Crystal record: BaSi2O5 (C2/m)

BaSi2O5 was derived from BaTi2O5 (C2) by replacing Ti by Si.

The geometry is from PBEsol (VASP, 520 eV cutoff) under symmetry constraints. Values from the machine-learned potential SevenNet-0+D3(BJ) follow a separate relaxation.

Computing times, on virtual CPUs of a shared server
Method | k-points | One run
PBEsol (VASP) | 6×6×3 | 3.8 min on 4 CPUs
SevenNet-0+D3(BJ) | n/a | under 1 s on 1 CPU
One run is the wall time to compute the 24-atom cell from scratch, at fixed geometry with those k-points, plus any analysis of its bands, orbitals and charges, which differs between methods.

An atom moved by 0.8 Å as the cell relaxed, so its bonds may not be those that it was built with.

data_BaSi2O5
_symmetry_space_group_name_H-M 'C2/m'
_symmetry_Int_Tables_number 12
_cell_length_a 15.321
_cell_length_b 3.635
_cell_length_c 9.794
_cell_angle_alpha 90
_cell_angle_beta 95.19
_cell_angle_gamma 90
loop_
_atom_site_label
_atom_site_fract_x
_atom_site_fract_y
_atom_site_fract_z
O1 0.8078 0 0.1404
O2 0.2884 0 0.6502
O3 0.3007 0 0.3303
O4 0.1138 0 0.2285
O5 0 0 0
O6 0.4998 0 0.1739
O7 0.06 0 0.6911
O8 0.1411 0 0.5005
Si1 0.0051 0 0.1793
Si2 0.1743 0 0.6865
Si3 0.1915 0 0.3597
Ba1 0.6439 0 0.0245
Ba2 0 0.5 0.5

Property | PBEsol | SevenNet-0+D3(BJ)
Band gap (eV) | 3.55 | n/a
Formation energy (eV/atom) | −2.788 | −2.786
Volume per atom (Å³) | 11.32 | 11.30
Bulk modulus (GPa) | n/a | 136
Harmonic-mean hole mass (m_e) | 2.20 | n/a

In PBEsol the gap is indirect; the valence edge is mainly O p.

A sample of this composition has been made, with a cell that fits C2/c (Moulton et al., 2022).

At 0 K, SevenNet-0+D3(BJ) finds no imaginary vibration in a supercell of 48 atoms.